Relaxed structures: SrMgLaIn

Films of SrMgLaIn with (110) faces were cut to different thicknesses. Each has the bulk's composition, and bare surfaces. The in-plane lattice was held at the bulk's, and all atoms relaxed.

SrMgLaIn (F-43m), relaxed in r2SCAN+rVV10:
{"group": "F-43m", "cell": {"a": 8.01}, "sites": [["In", "4d", 0.25, 0.25, 0.75], ["La", "4b", 0, 0, 0.5], ["Mg", "4c", 0.25, 0.25, 0.25], ["Sr", "4a", 0, 0, 0]]}

The (110) surface of SrMgLaIn (F-43m), 5.6 Å film, relaxed in r2SCAN:
8
Lattice="8.0507 0 0 0 5.6927 0 0 0 15.8027" pbc="T T F"
Sr 3.889 2.846 5.957
Mg 6.523 0 6.351
In 1.58 0 6.668
La 0.083 2.846 7.197
La 4.109 0 8.605
In 5.605 2.846 9.135
Mg 2.498 2.846 9.452
Sr 7.915 0 9.846

The (110) surface of SrMgLaIn (F-43m), 5.6 Å film, relaxed in PBEsol:
8
Lattice="7.9268 0 0 0 5.6051 0 0 0 15.8027" pbc="T T F"
Sr 3.849 2.803 5.999
Mg 6.39 0 6.392
In 1.578 0 6.687
La 0.073 2.803 7.159
La 4.037 0 8.644
In 5.541 2.803 9.115
Mg 2.426 2.803 9.411
Sr 7.813 0 9.804

The (110) surface of SrMgLaIn (F-43m), 5.6 Å film, relaxed in r2SCAN+rVV10:
8
Lattice="8.0096 0 0 0 5.6636 0 0 0 15.8027" pbc="T T F"
Sr 3.868 2.832 5.954
Mg 6.489 0 6.34
In 1.574 0 6.668
La 0.082 2.832 7.201
La 4.087 0 8.601
In 5.579 2.832 9.134
Mg 2.484 2.832 9.463
Sr 7.873 0 9.849

The (110) surface of SrMgLaIn (F-43m), 8.4 Å film, relaxed in r2SCAN:
12
Lattice="8.0507 0 0 0 5.6927 0 0 0 18.6054" pbc="T T F"
Sr 3.982 2.846 6.207
Mg 6.217 0 6.35
In 1.875 0 6.611
La 0.052 2.846 6.739
La 4.037 0 9.303
Sr 7.957 0 9.303
Mg 2.181 2.846 9.303
In 5.851 2.846 9.303
La 0.052 2.846 11.866
In 1.875 0 11.994
Mg 6.217 0 12.256
Sr 3.982 2.846 12.399

The (110) surface of SrMgLaIn (F-43m), 8.4 Å film, relaxed in PBEsol:
12
Lattice="7.9268 0 0 0 5.6051 0 0 0 18.6054" pbc="T T F"
Sr 3.922 2.803 6.261
Mg 6.088 0 6.426
In 1.865 0 6.657
La 0.048 2.803 6.765
La 3.981 0 9.303
Sr 7.846 0 9.303
Mg 2.145 2.803 9.303
In 5.779 2.803 9.303
La 0.048 2.803 11.84
In 1.865 0 11.949
Mg 6.088 0 12.179
Sr 3.922 2.803 12.345

The (110) surface of SrMgLaIn (F-43m), 8.4 Å film, relaxed in r2SCAN+rVV10:
12
Lattice="8.0096 0 0 0 5.6636 0 0 0 18.6054" pbc="T T F"
Sr 3.961 2.832 6.202
Mg 6.183 0 6.349
In 1.871 0 6.633
La 0.049 2.832 6.754
La 4.022 0 9.303
Sr 7.908 0 9.303
Mg 2.179 2.832 9.303
In 5.814 2.832 9.303
La 0.049 2.832 11.851
In 1.871 0 11.972
Mg 6.183 0 12.256
Sr 3.961 2.832 12.403

The (110) surface of SrMgLaIn (F-43m), 11.2 Å film, relaxed in r2SCAN:
16
Lattice="8.0507 0 0 0 5.6927 0 0 0 21.408" pbc="T T F"
Sr 3.997 2.846 6.173
Mg 6.294 0 6.457
In 1.794 0 6.644
La 0.062 2.846 6.558
Mg 2.021 2.846 9.148
In 6.009 2.846 9.135
La 4.018 0 9.239
Sr 8.006 0 9.472
Sr 3.981 2.846 11.936
La 8.044 2.846 12.169
In 1.983 0 12.273
Mg 6.047 0 12.26
In 5.819 2.846 14.764
La 4.088 0 14.85
Mg 2.269 2.846 14.951
Sr 8.022 0 15.235

The (110) surface of SrMgLaIn (F-43m), 11.2 Å film, relaxed in PBEsol:
16
Lattice="7.9268 0 0 0 5.6051 0 0 0 21.408" pbc="T T F"
Sr 3.928 2.803 6.239
Mg 6.162 0 6.574
La 0.069 2.803 6.589
In 1.786 0 6.706
In 5.923 2.803 9.139
Mg 1.992 2.803 9.164
La 3.954 0 9.288
Sr 7.894 0 9.495
Sr 3.93 2.803 11.913
La 7.918 2.803 12.12
Mg 5.955 0 12.244
In 1.959 0 12.269
In 5.749 2.803 14.702
La 4.032 0 14.819
Mg 2.199 2.803 14.834
Sr 7.891 0 15.169

The (110) surface of SrMgLaIn (F-43m), 11.2 Å film, relaxed in r2SCAN+rVV10:
16
Lattice="8.0096 0 0 0 5.6636 0 0 0 21.408" pbc="T T F"
Sr 3.973 2.832 6.163
Mg 6.242 0 6.491
La 0.062 2.832 6.557
In 1.8 0 6.671
Mg 2.025 2.832 9.133
In 5.97 2.832 9.126
La 3.999 0 9.277
Sr 7.967 0 9.478
Sr 3.962 2.832 11.93
La 8.004 2.832 12.131
In 1.965 0 12.282
Mg 6.03 0 12.275
In 5.805 2.832 14.737
La 4.067 0 14.851
Mg 2.237 2.832 14.917
Sr 7.978 0 15.245

The (110) surface of SrMgLaIn (F-43m), 14.0 Å film, relaxed in r2SCAN:
20
Lattice="8.0507 0 0 0 5.6927 0 0 0 24.2107" pbc="T T F"
Sr 3.998 2.846 6.118
Mg 6.418 0 6.316
In 1.735 0 6.595
La 0.055 2.846 6.753
La 4.053 0 8.986
In 5.89 2.846 9.239
Mg 2.154 2.846 9.258
Sr 8.012 0 9.524
In 2.244 0 12.105
Mg 5.69 0 12.105
Sr 3.985 2.846 12.105
La 7.988 2.846 12.105
Sr 8.012 0 14.687
Mg 2.154 2.846 14.953
In 5.89 2.846 14.972
La 4.053 0 15.225
La 0.055 2.846 17.457
In 1.735 0 17.616
Mg 6.418 0 17.895
Sr 3.998 2.846 18.092

The (110) surface of SrMgLaIn (F-43m), 14.0 Å film, relaxed in PBEsol:
20
Lattice="7.9268 0 0 0 5.6051 0 0 0 24.2107" pbc="T T F"
Sr 3.933 2.803 6.236
Mg 6.268 0 6.453
In 1.729 0 6.677
La 0.061 2.803 6.798
La 3.981 0 9.068
Mg 2.103 2.803 9.311
In 5.825 2.803 9.27
Sr 7.89 0 9.547
In 2.194 0 12.105
Mg 5.641 0 12.105
Sr 3.942 2.803 12.105
La 7.876 2.803 12.105
Sr 7.89 0 14.664
Mg 2.103 2.803 14.9
In 5.825 2.803 14.941
La 3.981 0 15.142
La 0.061 2.803 17.413
In 1.729 0 17.534
Mg 6.268 0 17.758
Sr 3.933 2.803 17.975

The (110) surface of SrMgLaIn (F-43m), 14.0 Å film, relaxed in r2SCAN+rVV10:
20
Lattice="8.0096 0 0 0 5.6636 0 0 0 24.2107" pbc="T T F"
Sr 3.976 2.832 6.135
Mg 6.381 0 6.33
In 1.731 0 6.622
La 0.052 2.832 6.776
La 4.036 0 9.002
Mg 2.145 2.832 9.272
In 5.86 2.832 9.258
Sr 7.969 0 9.534
In 2.229 0 12.105
Mg 5.662 0 12.105
Sr 3.964 2.832 12.105
La 7.946 2.832 12.105
Sr 7.969 0 14.677
Mg 2.145 2.832 14.938
In 5.86 2.832 14.953
La 4.036 0 15.209
La 0.052 2.832 17.435
In 1.731 0 17.589
Mg 6.381 0 17.881
Sr 3.976 2.832 18.076
